Hf2Ti3Si4 (P21/c)

The starting structure is a calculated one from the Alexandria database (agm005677671).

Method
The geometry is from r2SCAN (our DFT code, 500 eV cutoff) under symmetry constraints. Single-point runs followed with HLE17 (VASP). Values from PBEsol (our DFT code) and the machine-learned potential PET-OMat-S follow a separate relaxation.

Computing times, on virtual CPUs of a shared AMD EPYC server
Method | k-points | One run
r2SCAN (our DFT code) | 5×5×5 | 1.8 min on 2 CPUs
r2SCAN (VASP) | 5×5×5 | not given
PBEsol (our DFT code) | 5×5×5 | 1.8 min on 1 CPU
HLE17 (VASP) | 5×5×5 | not given
r2SCAN+SOC (our DFT code) | 5×5×5 | 3.9 min on 4 CPUs
HSE06 (our DFT code) | 5×5×5 | 2.1 min on 12 CPUs
PET-OMat-S | n/a | under 1 s on 1 CPU
One run is the wall time to compute the 18-atom cell from scratch, at fixed geometry with those k-points, plus any analysis of its bands, orbitals and charges, which differs between methods.

HLE17 is the meta-GGA TPSS with its exchange raised by a quarter and its correlation halved, for band gaps. The density of states is a broadened average over interpolated bands, and can be 20% or more from the value at the Fermi level itself.

Structure
{"space_group": "P21/c (No. 14)", "abc_angstrom": [6.784, 6.773, 6.593], "angles": [90, 109.12, 90], "sites": [["Si", "4e", 0.0084, 0.6256, 0.1308], ["Si", "4e", 0.422, 0.0347, 0.1417], ["Ti", "2a", 0, 0, 0], ["Ti", "4e", 0.249, 0.3218, 0.2545], ["Hf", "4e", 0.691, 0.3279, 0.0645]]}

Properties
Property | Method and value
Formation energy (eV/atom) | r2SCAN gives −0.917, PBEsol gives −0.951, PET-OMat-S gives −0.874
Bulk modulus (GPa) | PBEsol gives 159, PET-OMat-S gives 147
Density of states within 0.4 eV of E_F (states/eV per atom) | r2SCAN gives 0.56, PBEsol gives 0.59, HLE17 gives 0.66
Shear modulus (GPa) | PBEsol gives 110, PET-OMat-S gives 101

Stability
At 0 K, PBEsol finds no imaginary vibration at the zone centre.